Co2PSb (P-6m2)

The starting structure is that of Co2AsSb (P-6m2), with As replaced by P.

How was it computed?
VASP relaxed the cell in PBEsol, with PBE PAW potentials (P, Co, Sb), a 500 eV cutoff, Gaussian smearing of 0.1 eV. A copy was also relaxed with the machine-learned potential PET-OMat-S.

Computing times, on virtual CPUs of a shared server
Method | k-points | One run
PBEsol (VASP) | 13×13×8 | 2.1 min on 1 CPU
r2SCAN (VASP) | 13×13×8 | 19 min on 1 CPU
PET-OMat-S | n/a | under 1 s on 1 CPU
One run is the wall time to compute the 4-atom cell from scratch, at fixed geometry with those k-points, plus any analysis of its bands, orbitals and charges, which differs between methods.

A machine-learned potential finds that this structure, once disturbed, distorts and gains at least 73 meV per atom. The density of states is a broadened average over interpolated bands, and can be 20% or more from the value at the Fermi level itself. The properties listed below are for a state with no moment on Co. The formation energy's elemental references include orthorhombic P. The Fermi velocity is from interpolated bands, which at times puts it 10 to 20% too low.

What does the calculation predict?
Formation energy (eV/atom): PBEsol gives −0.307, PET-OMat-S gives −0.218
Volume per atom (Å³): PBEsol gives 13.91, PET-OMat-S gives 14.51
Bulk modulus (GPa): PET-OMat-S gives 152
Density of states at E_F (states/eV per atom): PBEsol gives 0.66
Mean Fermi velocity (10⁵ m/s): PBEsol gives 4.5

It has no band gap in PBEsol, and the states at the Fermi level are mainly Co d.

What is known of its stability?
At 0 K, PET-OMat-S finds it unstable, with imaginary vibration in a supercell of 32 atoms (down to 50i cm⁻¹).

Where are the atoms?
The crystal is hexagonal (P-6m2). Its primitive cell in extended XYZ format, in Å:
4
Lattice="3.5568 0 0 -1.7784 3.0803 0 0 0 5.0768" pbc="T T T"
P 0 0 0
Co 0 2.054 1.148
Co 0 2.054 3.929
Sb 1.778 1.027 2.538